Tetragonal Sr2SnGeP4 from first principles

This crystal was modelled from Mg2SnGeP4 (I-4) by replacing Mg by Sr.

The geometry is from r2SCAN (VASP, 500 eV cutoff) under symmetry constraints. Single-point runs followed with G0W0@HSE06 (VASP). Values from PBEsol (VASP) and the machine-learned potential MACE-MPA-0 follow a separate relaxation.

Computing times, on virtual CPUs of a shared Intel Xeon server
Method | k-points | One run
r2SCAN (VASP) | 6×6×6 | not given
PBEsol (VASP) | 6×6×6 | not given
GLLB-SC (GPAW) | 6×6×6 | 2.7 min on 2 CPUs
TASK (GPAW) | 6×6×6 | 5.2 min on 2 CPUs
HSE06 (VASP) | 3×3×3 | not given
G0W0@HSE06 (VASP) | 3×3×3 | not given
MACE-MPA-0 | n/a | under 1 s on 1 CPU
One run is the wall time to compute the 8-atom cell from scratch, at fixed geometry with those k-points, plus any analysis of its bands, orbitals and charges, which differs between methods. Semilocal runs correct the energies, forces and stresses of HSE06 (VASP) for a coarse k-mesh, and a single run's time leaves them out.

The cell's proportions changed by 66% as it relaxed. A machine-learned potential finds that this structure, once disturbed, distorts and gains at least 18 meV per atom. The G0W0@HSE06 gap is rough, as its basis and k-mesh aren't fully converged. The formation energy's elemental references include orthorhombic P.

Tetragonal, I-4 (No. 82), with a = 7.079 Å, c = 8.311 Å
Sr 2a (0, 0, 0), 2d (1/2, 0, 1/4)
P 8g (0.178, 0.264, 0.371)
Ge 2c (0, 1/2, 1/4)
Sn 2b (0, 0, 1/2)

Sr has 4 P at 3.03 to 3.12 Å; Sn has 4 P at 2.50 Å; Ge has 4 P at 2.32 Å.

Band gap (eV): r2SCAN gives 1.14, G0W0@HSE06 gives 1.85, PBEsol gives 0.64
Formation energy (eV/atom): r2SCAN gives −0.653, PBEsol gives −0.537, MACE-MPA-0 gives −0.540
Volume per atom (Å³): r2SCAN gives 26.03, PBEsol gives 25.14, MACE-MPA-0 gives 25.97
Harmonic-mean electron mass (m_e): r2SCAN gives 0.516, PBEsol gives 0.499
Harmonic-mean hole mass (m_e): r2SCAN gives 0.37, PBEsol gives 0.30
Highest TO phonon at Γ (cm⁻¹): PBEsol gives 374, MACE-MPA-0 gives 367

In r2SCAN the gap is indirect; the valence edge is mainly P p; the conduction edge is mainly Ge s, P p and Sr d.

At 0 K, r2SCAN finds it unstable against strain.